Mg3ZrSc2Pd6 (Immm)

This crystal was modelled from MgZrPd2 (Fm-3m) by replacing 66.7% of the Zr by Ti in an ordered pattern, then replacing Ti by Sc.

Structure relaxed by r2SCAN in a DFT program. Relaxed separately: the hybrid HSE06, PBEsol and the machine-learned potential PET-OMAD-S.

Computing times, on virtual CPUs of a shared Intel Xeon server
Method | k-points | One run
r2SCAN | 7×7×7 | 2.1 min on 4 CPUs
PBEsol | 7×7×7 | 2.6 min on 2 CPUs
HSE06 | 7×7×7 | 3.7 min on 16 CPUs
HISS | 7×7×7 | 3.9 min on 16 CPUs
PET-OMAD-S | n/a | under 1 s on 1 CPU
One run is the wall time to compute the 12-atom cell from scratch, at fixed geometry with those k-points, plus any analysis of its bands, orbitals and charges, which differs between methods.

HSE06 tends to make a metal's bands too wide and its moments too large, so a GGA is often nearer to measurement. The density of states is a broadened average over interpolated bands, and can be 20% or more from the value at the Fermi level itself.

The crystal is orthorhombic, Immm (No. 71), with a = 4.583 Å, b = 6.497 Å, c = 13.724 Å. Its sites are Mg 4i (0, 0, 0.3323), 2a (0, 0, 0); Sc 4j (1/2, 0, 0.1667); Zr 2d (0, 1/2, 0); Pd 4h (0, 0.248, 1/2), 8l (0, 0.251, 0.1662).

Property | Method and value
Formation energy (eV/atom) | r2SCAN gives −0.797, HSE06 gives −0.914, PBEsol gives −0.772, PET-OMAD-S gives −0.793
Volume per atom (Å³) | r2SCAN gives 17.02, HSE06 gives 17.12, PBEsol gives 16.69, PET-OMAD-S gives 16.66
Bulk modulus (GPa) | PBEsol gives 119, PET-OMAD-S gives 111
Density of states within 0.4 eV of E_F (states/eV per atom) | r2SCAN gives 0.57, HSE06 gives 0.49, PBEsol gives 0.60
Shear modulus (GPa) | PBEsol gives 36, PET-OMAD-S gives 36
Debye temperature from elasticity (K) | PBEsol gives 290, PET-OMAD-S gives 289
Highest phonon at Γ (cm⁻¹) | r2SCAN gives 273, PBEsol gives 277, PET-OMAD-S gives 277

It has no band gap in r2SCAN. It has none in HSE06 or HISS either.

At 0 K, r2SCAN finds no imaginary vibration at the zone centre.